Relaxed structures: LaNi5

The amount of K in LaNi5 was varied, by putting it in place of one La atom in cells of 36 and 24 atoms. In each cell the atoms and the lattice relaxed.

K substituting for La in LaNi5 (P6/mmm), 16.7% K, spin-polarized, relaxed in PBEsol (VASP):
{"group": "P6/mmm", "cell": {"a": 8.529, "c": 7.82}, "sites": [["K", "1a", 0, 0, 0], ["La", "1b", 0, 0, 0.5], ["La", "2c", "1/3", "2/3", 0], ["La", "2d", "1/3", "2/3", 0.5], ["Ni", "6i", 0, 0.5, 0.2524], ["Ni", "6j", 0, 0.3384, 0], ["Ni", "6k", 0, 0.3305, 0.5], ["Ni", "12o", 0.168, 0.3361, 0.2491]]}

K substituting for La in LaNi5 (P6/mmm), 25% K, spin-polarized, relaxed in PBEsol (VASP):
{"group": "Fmmm", "cell": {"a": 7.798, "b": 9.864, "c": 17.07}, "sites": [["K", "4a", 0, 0, 0], ["La", "4b", 0, 0, 0.5], ["La", "8c", 0, 0.25, 0.25], ["Ni", "8d", 0.25, 0, 0.25], ["Ni", "8e", 0.25, 0.25, 0], ["Ni", "8i", 0, 0, 0.168], ["Ni", "8i", 0, 0, 0.3338], ["Ni", "16m", 0, 0.2475, 0.4163], ["Ni", "32p", 0.2491, 0.1258, 0.1261]]}
